Relaxed structures: Hf2InN

In Hf2InN, every Hf atom was replaced by Ti, Zr or Sn. Each began in the structure of Hf2InN, and the atoms and the lattice relaxed within its symmetry.

Hf2InN (R3m), relaxed in MS-B86bl (VASP):
{"group": "R3m", "cell": {"a": 3.217, "c": 22.298}, "sites": [["Hf", "3a", 0, 0, 0.7787], ["Hf", "3a", 0, 0, 0.9998], ["In", "3a", 0, 0, 0.5563], ["N", "3a", 0, 0, 0.3884]]}

Ti2InN (R3m), relaxed in MS-B86bl (VASP):
{"group": "R3m", "cell": {"a": 3.065, "c": 21.263}, "sites": [["In", "3a", 0, 0, 0.5564], ["N", "3a", 0, 0, 0.3884], ["Ti", "3a", 0, 0, 0.0022], ["Ti", "3a", 0, 0, 0.7762]]}

Zr2InN (R3m), relaxed in MS-B86bl (VASP):
{"group": "R3m", "cell": {"a": 3.28, "c": 22.513}, "sites": [["In", "3a", 0, 0, 0.5563], ["N", "3a", 0, 0, 0.3885], ["Zr", "3a", 0, 0, 0], ["Zr", "3a", 0, 0, 0.7784]]}

Zr2InN (R3m), relaxed in HSE06 (our DFT code):
{"group": "R3m", "cell": {"a": 3.27, "c": 22.46}, "sites": [["In", "3a", 0, 0, 0.5564], ["N", "3a", 0, 0, 0.3882], ["Zr", "3a", 0, 0, 0.0006], ["Zr", "3a", 0, 0, 0.7781]]}

Sn2InN (R3m), unstable to distortion according to a learned potential, relaxed in PBEsol (our DFT code):
{"group": "R3m", "cell": {"a": 3.28, "c": 26.231}, "sites": [["In", "3a", 0, 0, 0.4408], ["N", "3a", 0, 0, 0.6209], ["Sn", "3a", 0, 0, 0.216], ["Sn", "3a", 0, 0, 0.9991]]}

Sn2InN (R3m), unstable to distortion according to a learned potential, relaxed in MS-B86bl (VASP):
{"group": "R3m", "cell": {"a": 3.3, "c": 26.499}, "sites": [["In", "3a", 0, 0, 0.5601], ["N", "3a", 0, 0, 0.3768], ["Sn", "3a", 0, 0, 0.0007], ["Sn", "3a", 0, 0, 0.7856]]}

Sn2InN (R3m), unstable to distortion according to a learned potential, relaxed in HSE06 (our DFT code):
{"group": "R3m", "cell": {"a": 3.294, "c": 26.866}, "sites": [["In", "3a", 0, 0, 0.4398], ["N", "3a", 0, 0, 0.6253], ["Sn", "3a", 0, 0, 0.2138], ["Sn", "3a", 0, 0, 0.998]]}

Ti2InN (R3m), held on the lattice of Hf2InN, relaxed in r2SCAN (our DFT code):
{"group": "R3m", "cell": {"a": 3.228, "c": 22.299}, "sites": [["In", "3a", 0, 0, 0.5566], ["N", "3a", 0, 0, 0.3883], ["Ti", "3a", 0, 0, 0.0081], ["Ti", "3a", 0, 0, 0.7702]]}

Ti2InN (R3m), held on the lattice of Hf2InN, relaxed in PBEsol (our DFT code):
{"group": "R3m", "cell": {"a": 3.206, "c": 22.155}, "sites": [["In", "3a", 0, 0, 0.5565], ["N", "3a", 0, 0, 0.3885], ["Ti", "3a", 0, 0, 0.0083], ["Ti", "3a", 0, 0, 0.7699]]}

Ti2InN (R3m), held on the lattice of Hf2InN, relaxed in MS-B86bl (VASP):
{"group": "R3m", "cell": {"a": 3.217, "c": 22.298}, "sites": [["In", "3a", 0, 0, 0.5567], ["N", "3a", 0, 0, 0.3884], ["Ti", "3a", 0, 0, 0.0068], ["Ti", "3a", 0, 0, 0.7713]]}

Ti2InN (R3m), held on the lattice of Hf2InN, relaxed in HSE06 (our DFT code):
{"group": "R3m", "cell": {"a": 3.224, "c": 22.403}, "sites": [["In", "3a", 0, 0, 0.4435], ["N", "3a", 0, 0, 0.6116], ["Ti", "3a", 0, 0, 0.231], ["Ti", "3a", 0, 0, 0.9907]]}
